Relaxed structures: V2O5

In V2O5, a fraction x of the V atoms was replaced by Nb. Every composition used one cell of 14 atoms with 4 of these sites, and the atoms and the lattice relaxed.

V2O5 (P21/m), relaxed in LDA+U (SIESTA):
{"group": "P2_1/m", "cell": {"a": 6.169, "b": 3.564, "c": 6.806, "beta": 90.31}, "sites": [["O", "2e", 0.0386, 0.75, 0.19], ["O", "2e", 0.1413, 0.25, 0.4696], ["O", "2e", 0.2573, 0.75, 0.7014], ["O", "2e", 0.3285, 0.25, 0.0117], ["O", "2e", 0.4456, 0.75, 0.3267], ["V", "2e", 0.1922, 0.75, 0.4027], ["V", "2e", 0.2617, 0.25, 0.7877]]}

NbV3O10 (Pm), relaxed in r2SCAN+D3(BJ) (our DFT code):
{"group": "Pm", "cell": {"a": 6.407, "b": 3.615, "c": 6.988, "beta": 91.13}, "sites": [["Nb", "1b", 0.2024, 0.5, 0.397], ["O", "1a", 0.1481, 0, 0.4772], ["O", "1a", 0.3144, 0, 0.0063], ["O", "1a", 0.5623, 0, 0.673], ["O", "1a", 0.7497, 0, 0.3029], ["O", "1a", 0.9638, 0, 0.8015], ["O", "1b", 0.0259, 0.5, 0.1846], ["O", "1b", 0.2625, 0.5, 0.7086], ["O", "1b", 0.4648, 0.5, 0.3195], ["O", "1b", 0.6702, 0.5, 0.9966], ["O", "1b", 0.8542, 0.5, 0.5362], ["V", "1a", 0.245, 0, 0.7906], ["V", "1a", 0.7973, 0, 0.5942], ["V", "1b", 0.7394, 0.5, 0.2119]]}

NbV3O10 (Pm), relaxed in rVV10 (our DFT code):
{"group": "Pm", "cell": {"a": 6.496, "b": 3.651, "c": 7.079, "beta": 90.93}, "sites": [["Nb", "1b", 0.2026, 0.5, 0.3951], ["O", "1a", 0.1493, 0, 0.4761], ["O", "1a", 0.3135, 0, 0.0083], ["O", "1a", 0.5617, 0, 0.6762], ["O", "1a", 0.749, 0, 0.3018], ["O", "1a", 0.9635, 0, 0.8029], ["O", "1b", 0.0265, 0.5, 0.1837], ["O", "1b", 0.2629, 0.5, 0.709], ["O", "1b", 0.4639, 0.5, 0.3164], ["O", "1b", 0.6718, 0.5, 0.9939], ["O", "1b", 0.8535, 0.5, 0.5376], ["V", "1a", 0.2453, 0, 0.7922], ["V", "1a", 0.7968, 0, 0.5969], ["V", "1b", 0.7395, 0.5, 0.2097]]}

NbV3O10 (Pm), relaxed in r2SCAN+D3(BJ)-ATM (our DFT code):
{"group": "Pm", "cell": {"a": 6.414, "b": 3.615, "c": 7.046, "beta": 91.12}, "sites": [["Nb", "1b", 0.2024, 0.5, 0.3978], ["O", "1a", 0.1483, 0, 0.4774], ["O", "1a", 0.3138, 0, 0.0025], ["O", "1a", 0.5627, 0, 0.6722], ["O", "1a", 0.7496, 0, 0.3044], ["O", "1a", 0.9637, 0, 0.7991], ["O", "1b", 0.026, 0.5, 0.1873], ["O", "1b", 0.2625, 0.5, 0.7071], ["O", "1b", 0.4642, 0.5, 0.3196], ["O", "1b", 0.6713, 0.5, 0.0002], ["O", "1b", 0.854, 0.5, 0.536], ["V", "1a", 0.2447, 0, 0.7885], ["V", "1a", 0.7973, 0, 0.5937], ["V", "1b", 0.7394, 0.5, 0.214]]}

NbV3O10 (Pm), relaxed in SCAN+rVV10 (VASP):
{"group": "Pm", "cell": {"a": 6.39, "b": 3.616, "c": 6.991, "beta": 90.81}, "sites": [["Nb", "1b", 0.2024, 0.5, 0.397], ["O", "1a", 0.1474, 0, 0.4774], ["O", "1a", 0.3146, 0, 0.0064], ["O", "1a", 0.5567, 0, 0.6741], ["O", "1a", 0.7511, 0, 0.3043], ["O", "1a", 0.9624, 0, 0.8], ["O", "1b", 0.0286, 0.5, 0.1847], ["O", "1b", 0.261, 0.5, 0.7076], ["O", "1b", 0.4659, 0.5, 0.3204], ["O", "1b", 0.6721, 0.5, 0.9958], ["O", "1b", 0.853, 0.5, 0.535], ["V", "1a", 0.2483, 0, 0.7878], ["V", "1a", 0.7962, 0, 0.5957], ["V", "1b", 0.7403, 0.5, 0.2137]]}

NbVO5 (P21/m), relaxed in r2SCAN+D3(BJ) (our DFT code):
{"group": "P2_1/m", "cell": {"a": 6.419, "b": 3.668, "c": 7.133, "beta": 91.05}, "sites": [["Nb", "2e", 0.2874, 0.25, 0.7901], ["O", "2e", 0.0313, 0.75, 0.2011], ["O", "2e", 0.1368, 0.25, 0.4662], ["O", "2e", 0.2653, 0.75, 0.6929], ["O", "2e", 0.3345, 0.25, 0.0258], ["O", "2e", 0.4201, 0.75, 0.3306], ["V", "2e", 0.1763, 0.75, 0.3999]]}

NbVO5 (P21/m), relaxed in rVV10 (our DFT code):
{"group": "P2_1/m", "cell": {"a": 6.52, "b": 3.705, "c": 7.234, "beta": 90.36}, "sites": [["Nb", "2e", 0.2837, 0.25, 0.79], ["O", "2e", 0.0336, 0.75, 0.1998], ["O", "2e", 0.1377, 0.25, 0.4648], ["O", "2e", 0.2658, 0.75, 0.6925], ["O", "2e", 0.3317, 0.25, 0.0245], ["O", "2e", 0.4212, 0.75, 0.3264], ["V", "2e", 0.1781, 0.75, 0.3973]]}

NbVO5 (P21/m), relaxed in r2SCAN+D3(BJ)-ATM (our DFT code):
{"group": "P2_1/m", "cell": {"a": 6.433, "b": 3.668, "c": 7.179, "beta": 90.88}, "sites": [["Nb", "2e", 0.2868, 0.25, 0.788], ["O", "2e", 0.0314, 0.75, 0.2031], ["O", "2e", 0.1369, 0.25, 0.4661], ["O", "2e", 0.2656, 0.75, 0.6912], ["O", "2e", 0.3329, 0.25, 0.0221], ["O", "2e", 0.4196, 0.75, 0.3299], ["V", "2e", 0.1764, 0.75, 0.3999]]}

Nb3VO10 (Pm), relaxed in r2SCAN+D3(BJ)-ATM (our DFT code):
{"group": "Pm", "cell": {"a": 6.544, "b": 3.739, "c": 7.073, "beta": 91.6}, "sites": [["Nb", "1a", 0.2837, 0, 0.7992], ["Nb", "1b", 0.1852, 0.5, 0.395], ["Nb", "1b", 0.7206, 0.5, 0.2054], ["O", "1a", 0.1438, 0, 0.4709], ["O", "1a", 0.3169, 0, 0.0382], ["O", "1a", 0.5781, 0, 0.673], ["O", "1a", 0.7447, 0, 0.3063], ["O", "1a", 0.9697, 0, 0.793], ["O", "1b", 0.0238, 0.5, 0.1795], ["O", "1b", 0.2669, 0.5, 0.7055], ["O", "1b", 0.4483, 0.5, 0.3324], ["O", "1b", 0.6435, 0.5, 0.9719], ["O", "1b", 0.8613, 0.5, 0.5327], ["V", "1a", 0.8135, 0, 0.5969]]}

Nb3VO10 (Pm), relaxed in SCAN+rVV10 (VASP):
{"group": "Pm", "cell": {"a": 6.518, "b": 3.727, "c": 6.917, "beta": 92.26}, "sites": [["Nb", "1a", 0.2949, 0, 0.8066], ["Nb", "1b", 0.1855, 0.5, 0.3915], ["Nb", "1b", 0.7173, 0.5, 0.1991], ["O", "1a", 0.1423, 0, 0.4704], ["O", "1a", 0.3154, 0, 0.0533], ["O", "1a", 0.5808, 0, 0.6722], ["O", "1a", 0.7435, 0, 0.2997], ["O", "1a", 0.976, 0, 0.7998], ["O", "1b", 0.0194, 0.5, 0.1709], ["O", "1b", 0.2647, 0.5, 0.7096], ["O", "1b", 0.4512, 0.5, 0.3366], ["O", "1b", 0.625, 0.5, 0.9619], ["O", "1b", 0.8641, 0.5, 0.5307], ["V", "1a", 0.8198, 0, 0.5977]]}

Nb2O5 (P21/m), relaxed in r2SCAN+D3(BJ) (our DFT code):
{"group": "P2_1/m", "cell": {"a": 6.659, "b": 3.794, "c": 6.91, "beta": 90.12}, "sites": [["Nb", "2e", 0.1979, 0.25, 0.6045], ["Nb", "2e", 0.2671, 0.75, 0.1936], ["O", "2e", 0.0318, 0.25, 0.8185], ["O", "2e", 0.1421, 0.75, 0.5319], ["O", "2e", 0.2521, 0.25, 0.2929], ["O", "2e", 0.3285, 0.75, 0.9536], ["O", "2e", 0.4571, 0.25, 0.6738]]}

Nb2O5 (P21/m), relaxed in rVV10 (our DFT code):
{"group": "P2_1/m", "cell": {"a": 6.751, "b": 3.834, "c": 7.014, "beta": 90.28}, "sites": [["Nb", "2e", 0.1981, 0.25, 0.6058], ["Nb", "2e", 0.2665, 0.75, 0.1939], ["O", "2e", 0.0322, 0.25, 0.8184], ["O", "2e", 0.1431, 0.75, 0.533], ["O", "2e", 0.2531, 0.25, 0.2932], ["O", "2e", 0.3266, 0.75, 0.9546], ["O", "2e", 0.4559, 0.25, 0.6772]]}

Nb2O5 (P21/m), relaxed in r2SCAN+D3(BJ)-ATM (our DFT code):
{"group": "P2_1/m", "cell": {"a": 6.664, "b": 3.797, "c": 6.97, "beta": 90.06}, "sites": [["Nb", "2e", 0.1975, 0.75, 0.3966], ["Nb", "2e", 0.2679, 0.25, 0.8044], ["O", "2e", 0.031, 0.75, 0.1845], ["O", "2e", 0.1425, 0.25, 0.4682], ["O", "2e", 0.253, 0.75, 0.7057], ["O", "2e", 0.3282, 0.25, 0.0426], ["O", "2e", 0.4557, 0.75, 0.3257]]}

Nb2O5 (P21/m), relaxed in SCAN+rVV10 (VASP):
{"group": "P2_1/m", "cell": {"a": 6.658, "b": 3.785, "c": 6.793, "beta": 90.7}, "sites": [["Nb", "2e", 0.2002, 0.25, 0.6074], ["Nb", "2e", 0.2637, 0.75, 0.1898], ["O", "2e", 0.0343, 0.25, 0.824], ["O", "2e", 0.1424, 0.75, 0.5318], ["O", "2e", 0.2499, 0.25, 0.2903], ["O", "2e", 0.3272, 0.75, 0.9459], ["O", "2e", 0.4609, 0.25, 0.6736]]}
